Relaxed structures: In3GaTeSe3

Sheets with different numbers of (100) layers were taken from layered In3GaTeSe3, stacked as in the bulk. Indices refer to the conventional cell of the ordered crystal (Cm). Each sheet stands free in vacuum, and its atoms and in-plane lattice relaxed.

In3GaTeSe3 (Cm), relaxed in PBE+D3(BJ) (VASP):
{"group": "Cm", "cell": {"a": 16.756, "b": 4.055, "c": 7.003, "beta": 97.84}, "sites": [["Ga", "2a", 0.499, 0, 0.4866], ["In", "2a", 0.3284, 0.5, 0.9486], ["In", "2a", 0.3401, 0, 0.4422], ["In", "2a", 0.4956, 0.5, 0.0098], ["Se", "2a", 0.0724, 0.5, 0.2024], ["Se", "2a", 0.2525, 0, 0.0919], ["Se", "2a", 0.2618, 0.5, 0.582], ["Te", "2a", 0.0772, 0, 0.6787]]}

A sheet of In3GaTeSe3 (Cm), 1 layer, relaxed in PBE+D3(BJ) (VASP):
8
Lattice="6.99 0 0 0 4.046 0 0 0 18.3892" pbc="T T F"
Te 2.42 0 6.479
Se 5.74 2.023 6.576
Ga 3.58 2.023 7.795
In 6.917 0 7.859
In 3.531 2.023 10.439
In 6.962 0 10.633
Se 2.378 0 11.751
Se 5.783 2.023 11.891

A sheet of In3GaTeSe3 (Cm), 2 layers, relaxed in PBE+D3(BJ) (VASP):
16
Lattice="6.9949 0 0 0 4.0498 0 0 0 26.6887" pbc="T T F"
Te 2.421 0 6.473
Se 5.753 2.025 6.571
Ga 3.588 2.025 7.78
In 6.924 0 7.859
In 3.535 2.025 10.421
In 6.968 0 10.635
Se 2.388 0 11.73
Se 5.781 2.025 11.881
Te 1.279 2.025 14.802
Se 4.595 0 14.881
Ga 2.442 0 16.111
In 5.771 2.025 16.159
In 2.39 0 18.752
In 5.817 2.025 18.934
Se 1.229 2.025 20.053
Se 4.646 0 20.198
